Relaxed structures: SiC

Shear strain was applied to SiC between [110] and [001]. The strain is the decrease of the right angle between them, in hundredths of a radian. Only the atoms relaxed in the strained cells.

SiC (F-43m), +0.75% shear strain between [110] and [001], relaxed in r2SCAN (VASP):
{"group": "Cm", "cell": {"a": 5.315, "b": 3.08, "c": 3.08, "beta": 124.98}, "sites": [["C", "2a", 0.25, 0.5, 0.2505], ["Si", "2a", 0, 0, 0.9995]]}

SiC (F-43m), +0.75% shear strain between [110] and [001], relaxed in PBEsol (Quantum ESPRESSO):
{"group": "Cm", "cell": {"a": 5.316, "b": 3.08, "c": 3.08, "beta": 124.98}, "sites": [["C", "2a", 0.25, 0.5, 0.2505], ["Si", "2a", 0, 0, 0.9995]]}

SiC (F-43m), +0.75% shear strain between [110] and [001], relaxed in LDA (ABINIT):
{"group": "Cm", "cell": {"a": 5.279, "b": 3.059, "c": 3.059, "beta": 124.98}, "sites": [["C", "2a", 0.25, 0, 0.7495], ["Si", "2a", 0.5, 0.5, 0.0005]]}

SiC (F-43m), +1.5% shear strain between [110] and [001], relaxed in r2SCAN (VASP):
{"group": "Cm", "cell": {"a": 5.296, "b": 3.08, "c": 3.08, "beta": 124.69}, "sites": [["C", "2a", 0.25, 0.5, 0.2509], ["Si", "2a", 0, 0, 0.9991]]}

SiC (F-43m), +1.5% shear strain between [110] and [001], relaxed in PBEsol (Quantum ESPRESSO):
{"group": "Cm", "cell": {"a": 5.297, "b": 3.08, "c": 3.08, "beta": 124.69}, "sites": [["C", "2a", 0.25, 0.5, 0.2511], ["Si", "2a", 0, 0, 0.9989]]}

SiC (F-43m), +1.5% shear strain between [110] and [001], relaxed in LDA (ABINIT):
{"group": "Cm", "cell": {"a": 5.26, "b": 3.059, "c": 3.059, "beta": 124.69}, "sites": [["C", "2a", 0.25, 0, 0.7489], ["Si", "2a", 0.5, 0.5, 0.0011]]}

SiC (F-43m), +2.25% shear strain between [110] and [001], relaxed in r2SCAN (VASP):
{"group": "Cm", "cell": {"a": 5.277, "b": 3.08, "c": 3.08, "beta": 124.4}, "sites": [["C", "2a", 0.2499, 0.5, 0.2513], ["Si", "2a", 0.0001, 0, 0.9987]]}

SiC (F-43m), +2.25% shear strain between [110] and [001], relaxed in PBEsol (Quantum ESPRESSO):
{"group": "Cm", "cell": {"a": 5.279, "b": 3.08, "c": 3.08, "beta": 124.4}, "sites": [["C", "2a", 0.2499, 0.5, 0.2516], ["Si", "2a", 0.0001, 0, 0.9984]]}

SiC (F-43m), +2.25% shear strain between [110] and [001], relaxed in LDA (ABINIT):
{"group": "Cm", "cell": {"a": 5.242, "b": 3.059, "c": 3.059, "beta": 124.4}, "sites": [["C", "2a", 0.2501, 0, 0.7484], ["Si", "2a", 0.4999, 0.5, 0.0016]]}

SiC (F-43m), +2.25% shear strain between [110] and [001], relaxed in LAK (VASP):
{"group": "Cm", "cell": {"a": 5.29, "b": 3.087, "c": 3.087, "beta": 124.4}, "sites": [["C", "2a", 0.2501, 0, 0.7488], ["Si", "2a", 0.4999, 0.5, 0.0012]]}
